Relaxed structures: SnPbGe2

Films of SnPbGe2 with (100) faces were cut to different thicknesses. Each has the bulk's composition, and bare surfaces. Indices refer to the conventional cell of the ordered crystal (Pmn21). On the cubic axes of the simpler crystal in which Pb and Sn aren't told apart, (100) is of the type {110}. The in-plane lattice was held at the bulk's, and all atoms relaxed.

SnPbGe2 (Pmn21), relaxed in PBEsol (GPAW):
{"group": "Pmn2_1", "cell": {"a": 4.384, "b": 8.791, "c": 6.212}, "sites": [["Ge", "2a", 0, 0.3801, 0.7431], ["Ge", "2a", 0, 0.8698, 0.7577], ["Pb", "2a", 0, 0.128, 0.9994], ["Sn", "2a", 0, 0.6217, 0.9998]]}

The (100) surface of SnPbGe2 (Pmn21), 4.4 Å film, relaxed in PBEsol (GPAW):
8
Lattice="8.791 0 0 0 6.2123 0 0 0 15.1945" pbc="T T F"
Ge 1.149 1.872 6.134
Ge 5.466 1.748 6.196
Sn 3.32 2.827 7.325
Pb 7.691 2.872 7.349
Pb 1.1 5.978 7.845
Sn 5.471 5.933 7.869
Ge 3.324 4.854 8.998
Ge 7.642 4.978 9.061

The (100) surface of SnPbGe2 (Pmn21), 6.6 Å film, relaxed in PBEsol (GPAW):
12
Lattice="8.791 0 0 0 6.2123 0 0 0 17.3889" pbc="T T F"
Ge 5.422 1.401 6.134
Ge 1.174 1.469 6.098
Pb 7.68 2.849 6.907
Sn 3.313 2.819 7.027
Pb 1.075 0.484 8.694
Sn 5.509 0.549 8.694
Ge 3.383 4.912 8.694
Ge 7.603 4.932 8.694
Sn 3.313 2.819 10.362
Pb 7.68 2.849 10.482
Ge 5.422 1.401 11.255
Ge 1.174 1.469 11.291

The (100) surface of SnPbGe2 (Pmn21), 8.8 Å film, relaxed in PBEsol (GPAW):
16
Lattice="8.791 0 0 0 6.2123 0 0 0 19.5834" pbc="T T F"
Ge 1.169 1.516 6.094
Ge 5.424 1.44 6.175
Pb 7.688 2.792 6.98
Sn 3.299 2.791 7.053
Pb 1.121 0.22 8.596
Sn 5.467 0.213 8.59
Ge 7.641 4.87 8.706
Ge 3.342 4.794 8.753
Ge 5.449 1.688 10.831
Ge 1.15 1.764 10.877
Sn 3.324 3.319 10.993
Pb 7.67 3.326 10.988
Sn 5.492 5.897 12.53
Pb 1.103 5.898 12.604
Ge 3.367 4.546 13.408
Ge 7.622 4.623 13.489
